Relaxed structures: Hf2Pd9Bi

One point defect at a time was put into Hf2Pd9Bi: Bi-on-Pd antisite (site 1 of 4); C interstitial. The perfect cell has 24 atoms. Its lattice was held, and the atoms relaxed.

A neutral Bi-on-Pd antisite (site 1 of 4) in Hf2Pd9Bi (P4/mmm), 24-atom cell, relaxed in r2SCAN (doubtful: the cell, or its vacuum, may be too small for this result):
{"group": "I4mm", "cell": {"a": 5.671, "c": 24.284}, "sites": [["Bi", "2a", 0, 0, 0.9772], ["Bi", "4b", 0, 0.5, 0.0096], ["Hf", "4b", 0, 0.5, 0.171], ["Hf", "4b", 0, 0.5, 0.3304], ["Pd", "2a", 0, 0, 0.1712], ["Pd", "2a", 0, 0, 0.3265], ["Pd", "2a", 0, 0, 0.5035], ["Pd", "2a", 0, 0, 0.6727], ["Pd", "2a", 0, 0, 0.8296], ["Pd", "8c", 0.2406, 0.2406, 0.4062], ["Pd", "8c", 0.2478, 0.2478, 0.5946], ["Pd", "8c", 0.2493, 0.2493, 0.7502]]}

A neutral Bi-on-Pd antisite (site 1 of 4) in Hf2Pd9Bi (P4/mmm), 24-atom cell, relaxed in PBEsol (doubtful: the cell, or its vacuum, may be too small for this result):
{"group": "I4mm", "cell": {"a": 5.635, "c": 24.078}, "sites": [["Bi", "2a", 0, 0, 0.9804], ["Bi", "4b", 0, 0.5, 0.008], ["Hf", "4b", 0, 0.5, 0.1705], ["Hf", "4b", 0, 0.5, 0.3308], ["Pd", "2a", 0, 0, 0.1705], ["Pd", "2a", 0, 0, 0.3272], ["Pd", "2a", 0, 0, 0.5028], ["Pd", "2a", 0, 0, 0.6722], ["Pd", "2a", 0, 0, 0.8302], ["Pd", "8c", 0.2408, 0.2408, 0.4075], ["Pd", "8c", 0.2472, 0.2472, 0.5934], ["Pd", "8c", 0.2494, 0.2494, 0.7503]]}

A neutral C interstitial in Hf2Pd9Bi (P4/mmm), 24-atom cell, relaxed in r2SCAN:
{"group": "I4/mmm", "cell": {"a": 5.671, "c": 24.284}, "sites": [["Bi", "4e", 0, 0, 0.2513], ["C", "2b", 0, 0, 0.5], ["Hf", "4e", 0, 0, 0.0835], ["Hf", "4e", 0, 0, 0.4111], ["Pd", "4d", 0, 0.5, 0.25], ["Pd", "8g", 0, 0.5, 0.0835], ["Pd", "8h", 0.239, 0.239, 0], ["Pd", "16m", 0.2472, 0.2472, 0.163]]}

A neutral C interstitial in Hf2Pd9Bi (P4/mmm), 24-atom cell, relaxed in PBEsol:
{"group": "I4/mmm", "cell": {"a": 5.635, "c": 24.078}, "sites": [["Bi", "4e", 0, 0, 0.2514], ["C", "2b", 0, 0, 0.5], ["Hf", "4e", 0, 0, 0.0834], ["Hf", "4e", 0, 0, 0.4107], ["Pd", "4d", 0, 0.5, 0.25], ["Pd", "8g", 0, 0.5, 0.0837], ["Pd", "8h", 0.2402, 0.2402, 0], ["Pd", "16m", 0.2471, 0.2471, 0.1635]]}
